Monoclinic Zr4Fe2Pd2Bi3Sb from first principles

This crystal was modelled from Zr2FeNiBi2 (I-42d) by replacing 25% of the Bi by Sb in an ordered pattern, then replacing Ni by Pd.

Structure relaxed by HSE06 in our DFT code. Also run on that structure: LDA+U (VASP; U = 5.3 eV on Fe d, U = 5.3 eV on Ni d). Relaxed separately: r2SCAN (our DFT code) and the machine-learned potential PET-OMat-S.

Computing times, on virtual CPUs of a shared AMD EPYC server
Method | k-points | One run
HSE06 (our DFT code) | 3×3×3 | 2 min on 2 CPUs
r2SCAN (our DFT code) | 5×5×5 | 3.7 min on 1 CPU
LDA+U (VASP) | 5×5×5 | not given
r2SCAN-L (VASP) | 5×5×5 | not given
r2SCAN+rVV10 (our DFT code) | 5×5×5 | 1.8 min on 1 CPU
M05-2X (VASP) | 3×3×3 | not given
PET-OMat-S | n/a | under 1 s on 1 CPU
One run is the wall time to compute the 12-atom cell from scratch, at fixed geometry with those k-points, plus any analysis of its bands, orbitals and charges, which differs between methods. Semilocal runs correct the energies, forces and stresses of HSE06 (our DFT code) for a coarse k-mesh, and a single run's time leaves them out.

The properties listed below are for a state with no moment on Fe. Spin-orbit coupling is left out of the properties listed below, though the crystal holds Bi and Sb. The HSE06 k-mesh is coarse, which can put its gap about 0.05 eV off.

The crystal is monoclinic, C2 (No. 5), with a = 13.908 Å, b = 6.300 Å, c = 6.286 Å, β = 116.4°. Its sites are Fe 4c (0.3768, 0.368, 0.134); Pd 4c (0.1231, 0.379, 0.377); Zr 2b (0, 0.105, 1/2), 4c (0.2531, 0.128, 0.239), 2a (0, 0.640, 0); Sb 2b (0, 0.637, 1/2); Bi 4c (0.2501, 0.627, 0.239), 2a (0, 0.114, 0).

At 0 K, HSE06 finds no imaginary vibration at the zone centre.

Property | Method and value
Band gap (eV) | HSE06 gives 1.04, r2SCAN gives 0.79, LDA+U gives 0.64
Formation energy (eV/atom) | HSE06 gives −0.438, r2SCAN gives −0.495, PET-OMat-S gives −0.474
Volume per atom (Å³) | HSE06 gives 20.55, r2SCAN gives 20.92, PET-OMat-S gives 21.24
Bulk modulus (GPa) | PET-OMat-S gives 118
Harmonic-mean electron mass (m_e) | r2SCAN gives 0.894
Harmonic-mean hole mass (m_e) | r2SCAN gives 1.26

In HSE06 the gap is indirect. M05-2X typically makes a semiconductor's gap 2.1 eV too wide. The hybrid M05-2X in the program VASP disagrees on the band gap, giving 2.96 eV.